Ba2AsTaS6 (R-3)

Ba2AsTaS6 was derived from Ba2BiTaS6 (R-3; itself made from Ba2BiTaO6 by substitution) by replacing Bi by As.

VASP relaxed the cell in PBE, with PBE PAW potentials (S, As, Ba_sv, Ta_pv), a 450 eV cutoff, Gaussian smearing of 0.02 eV. A copy was also relaxed with the machine-learned potential PET-OMat-S.

Computing times, on virtual CPUs of a shared server
Method | k-points | One run
PBE (VASP) | 4×4×4 | 2.7 min on 1 CPU
PET-OMat-S | n/a | under 1 s on 1 CPU
One run is the wall time to compute the 10-atom cell from scratch, at fixed geometry with those k-points, plus any analysis of its bands, orbitals and charges, which differs between methods.

A machine-learned potential finds that this structure, once disturbed, distorts and gains at least 65 meV per atom. The formation energy's elemental references include the S8 molecule.

data_Ba2AsTaS6
_symmetry_space_group_name_H-M 'R-3'
_symmetry_Int_Tables_number 148
_cell_length_a 7.085
_cell_length_b 7.085
_cell_length_c 16.723
_cell_angle_alpha 90
_cell_angle_beta 90
_cell_angle_gamma 120
loop_
_atom_site_label
_atom_site_fract_x
_atom_site_fract_y
_atom_site_fract_z
S1 0.1145 0.3432 0.0836
Ba1 0 0 0.249
Ta1 0 0 0.5
As1 0 0 0

Ta has 6 S at 2.46 Å; As has 6 S at 2.56 Å.

Property | PBE | PET-OMat-S
Band gap (eV) | 0.73 | n/a
Formation energy (eV/atom) | −1.150 | −1.151
Volume per atom (Å³) | 24.23 | 24.23
Harmonic-mean electron mass (m_e) | 0.170 | n/a

In PBE the gap is indirect; the valence edge is mainly S p; the conduction edge is mainly Ta d and As p.

At 0 K, PET-OMat-S finds it unstable against strain.